TiIrCuAl5 (P3m1)

TiIrCuAl5 was built from TaIrCuAl5 (P3m1; itself made from IrAl3 by substitution) by replacing Ta by Ti.

r2SCAN: meta-GGA DFT (VASP), gave the structure
HSE06: hybrid DFT (VASP), at the r2SCAN geometry
PBEsol: plane-wave DFT (GPAW), relaxed for itself
PET-OMat-S: machine-learned potential, relaxed for itself

Computing times, on virtual CPUs of a shared Intel Xeon server
Method | k-points | One run
r2SCAN (VASP) | 10×10×4 | not given
r2SCAN (GPAW) | 10×10×4 | 2.2 min on 6 CPUs
PBEsol (GPAW) | 10×10×4 | 1.8 min on 2 CPUs
MS2 (VASP) | 10×10×4 | not given
TM (VASP) | 10×10×4 | not given
HSE06 (VASP) | 8×8×4 | not given
PET-OMat-S | n/a | under 1 s on 1 CPU
PBEsol+DMFT (w2dynamics) | 10×10×4 | not given
One run is the wall time to compute the 8-atom cell from scratch, at fixed geometry with those k-points, plus any analysis of its bands, orbitals and charges, which differs between methods. HSE06 (VASP) takes its exact exchange from every second k-point along each axis. DMFT's k-points and times are for primitive cells, which can have fewer atoms, and one run covers its bands and all the iterations of its loop.

HSE06 tends to make a metal's bands too wide and its moments too large, so a GGA is often nearer to measurement. The density of states is a broadened average over interpolated bands, and can be 20% or more from the value at the Fermi level itself.

data_TiIrCuAl5
_symmetry_space_group_name_H-M 'P3m1'
_symmetry_Int_Tables_number 156
_cell_length_a 4.199
_cell_length_b 4.199
_cell_length_c 8.034
_cell_angle_alpha 90
_cell_angle_beta 90
_cell_angle_gamma 120
loop_
_atom_site_label
_atom_site_fract_x
_atom_site_fract_y
_atom_site_fract_z
Al1 0 0 0.2902
Al2 0 0 0.7184
Al3 0.6667 0.3333 0.0859
Al4 0.6667 0.3333 0.4185
Al5 0.3333 0.6667 0.9125
Cu1 0.6667 0.3333 0.7762
Ti1 0.3333 0.6667 0.5694
Ir1 0.3333 0.6667 0.2288

Method | Formation energy (eV/atom) | Volume per atom (Å³) | Bulk modulus (GPa) | Density of states at E_F (states/eV per atom)
r2SCAN | −0.492 | 15.34 | n/a | 0.34
HSE06 | n/a | n/a | n/a | 0.20
PBEsol | −0.423 | 15.31 | n/a | 0.45
PET-OMat-S | −0.444 | 15.60 | 120 | n/a

It has no band gap in r2SCAN. It has none in HSE06 either. Dynamical mean-field theory (PBEsol+DMFT in w2dynamics; U = 3.7 eV and J = 0.57 eV on Ti d) describes the paramagnet at 600 K. Such results depend on U and J. The paramagnet is a Fermi liquid. It has a mass enhancement of 1.1 and no large unscreened d moment.

At 0 K, PET-OMat-S finds no imaginary vibration in a supercell of 32 atoms.